Computed properties of SnZr2Se3S3 (P1)

This crystal was modelled from HfZr2Se6 (P-31m) by replacing 50% of the Se by S in an ordered pattern, then replacing Hf by Sn.

Method
r2SCAN+D3(BJ): meta-GGA DFT (our DFT code), gave the structure
HSE06+D3(BJ): hybrid DFT (our DFT code), relaxed for itself
rVV10: plane-wave DFT (our DFT code), relaxed for itself

Computing times, on virtual CPUs of a shared Intel Xeon server
Method | k-points | One run
r2SCAN+D3(BJ) (our DFT code) | 5×5×5 | 4.9 min on 4 CPUs
rVV10 (our DFT code) | 5×5×5 | 3.2 min on 2 CPUs
mBJ (VASP) | 5×5×5 | not given
TASK (VASP) | 5×5×5 | not given
HISS (our DFT code) | 3×3×3 | 5.6 min on 1 CPU
HSE06+D3(BJ) (our DFT code) | 3×3×3 | 3.4 min on 2 CPUs
One run is the wall time to compute the 9-atom cell from scratch, at fixed geometry with those k-points, plus any analysis of its bands, orbitals and charges, which differs between methods. Semilocal runs correct the energies, forces and stresses of HSE06+D3(BJ) (our DFT code) for a coarse k-mesh, and a single run's time leaves them out.

The formation energy's elemental references include the S8 molecule. HSE06+D3(BJ) (our DFT code): In tests on layered crystals, this functional made a layer's own lattice about 1% too small, and put the layers about 3% too close. The HSE06+D3(BJ) k-mesh is coarse, which can put its gap about 0.05 eV off.

Properties
Property | r2SCAN+D3(BJ) | HSE06+D3(BJ) | rVV10
Band gap (eV) | 0.38 | 0.56 | 0.00
Formation energy (eV/atom) | −1.267 | −1.249 | −1.086
Volume per atom (Å³) | 24.73 | 23.15 | 25.26
Bulk modulus (GPa) | n/a | n/a | 33
Harmonic-mean electron mass (m_e) | 0.472 | 0.394 | n/a
Harmonic-mean hole mass (m_e) | 0.63 | 0.49 | n/a

In r2SCAN+D3(BJ) the valence edge is mainly Se p and S p; the conduction edge is mainly Zr d and Sn s. The hybrid HISS in our DFT code disagrees on the band gap, giving 1.06 eV.

Stability
At 0 K, r2SCAN+D3(BJ) finds no imaginary vibration at the zone centre.

Structure
Triclinic, P1 (No. 1), with a = 6.106 Å, b = 6.455 Å, c = 6.495 Å, α = 119.6°, β = 90.4°, γ = 90.7°
Se (0.743, 0.657, 0.996), (0.263, 0.331, 0.003), (0.740, 0.997, 0.658)
S (0.769, 0.337, 0.336), (0.237, 0.673, 0.673), (0.237, 0.002, 0.335)
Zr (0.011, 0.333, 0.656), (0.013, 0.669, 0.341)
Sn (0.988, 0.002, 0.002)

Zr has 3 S at 2.53 to 2.58 and 3 Se at 2.71 to 2.74 Å; Sn has 3 S at 2.58 to 2.65 and 3 Se at 2.65 to 2.68 Å.